Relaxed structures: NbPt5Zn2

Biaxial strain was applied to NbPt5Zn2 in the (001) plane. Positive strain is tensile. The atoms and the rest of the lattice relaxed, so that the only stress is the imposed one.

NbPt5Zn2 (I4/mmm), -1% biaxial strain in the (001) plane, relaxed in r2SCAN (VASP):
{"group": "I4/mmm", "cell": {"a": 3.926, "c": 15.448}, "sites": [["Nb", "2a", 0, 0, 0], ["Pt", "2b", 0, 0, 0.5], ["Pt", "8g", 0, 0.5, 0.1286], ["Zn", "4e", 0, 0, 0.2542]]}

NbPt5Zn2 (I4/mmm), -1% biaxial strain in the (001) plane, relaxed in PBEsol (VASP):
{"group": "I4/mmm", "cell": {"a": 3.895, "c": 15.421}, "sites": [["Nb", "2a", 0, 0, 0], ["Pt", "2b", 0, 0, 0.5], ["Pt", "8g", 0, 0.5, 0.1282], ["Zn", "4e", 0, 0, 0.2541]]}

NbPt5Zn2 (I4/mmm), -2% biaxial strain in the (001) plane, relaxed in r2SCAN (VASP):
{"group": "I4/mmm", "cell": {"a": 3.886, "c": 15.642}, "sites": [["Nb", "2a", 0, 0, 0], ["Pt", "2b", 0, 0, 0.5], ["Pt", "8g", 0, 0.5, 0.1285], ["Zn", "4e", 0, 0, 0.2542]]}

NbPt5Zn2 (I4/mmm), -2% biaxial strain in the (001) plane, relaxed in PBEsol (VASP):
{"group": "I4/mmm", "cell": {"a": 3.856, "c": 15.604}, "sites": [["Nb", "2a", 0, 0, 0], ["Pt", "2b", 0, 0, 0.5], ["Pt", "8g", 0, 0.5, 0.1281], ["Zn", "4e", 0, 0, 0.2542]]}

NbPt5Zn2 (I4/mmm), -3% biaxial strain in the (001) plane, relaxed in r2SCAN (VASP):
{"group": "I4/mmm", "cell": {"a": 3.847, "c": 15.823}, "sites": [["Nb", "2a", 0, 0, 0], ["Pt", "2b", 0, 0, 0.5], ["Pt", "8g", 0, 0.5, 0.1285], ["Zn", "4e", 0, 0, 0.2544]]}

NbPt5Zn2 (I4/mmm), -3% biaxial strain in the (001) plane, relaxed in PBEsol (VASP):
{"group": "I4/mmm", "cell": {"a": 3.816, "c": 15.78}, "sites": [["Nb", "2a", 0, 0, 0], ["Pt", "2b", 0, 0, 0.5], ["Pt", "8g", 0, 0.5, 0.128], ["Zn", "4e", 0, 0, 0.2543]]}

NbPt5Zn2 (I4/mmm), -3% biaxial strain in the (001) plane, other dimensions held, relaxed in r2SCAN (VASP):
{"group": "I4/mmm", "cell": {"a": 3.847, "c": 15.245}, "sites": [["Nb", "2a", 0, 0, 0], ["Pt", "2b", 0, 0, 0.5], ["Pt", "8g", 0, 0.5, 0.1298], ["Zn", "4e", 0, 0, 0.2534]]}

NbPt5Zn2 (I4/mmm), -3% biaxial strain in the (001) plane, other dimensions held, relaxed in PBEsol (VASP):
{"group": "I4/mmm", "cell": {"a": 3.816, "c": 15.223}, "sites": [["Nb", "2a", 0, 0, 0], ["Pt", "2b", 0, 0, 0.5], ["Pt", "8g", 0, 0.5, 0.1294], ["Zn", "4e", 0, 0, 0.2533]]}
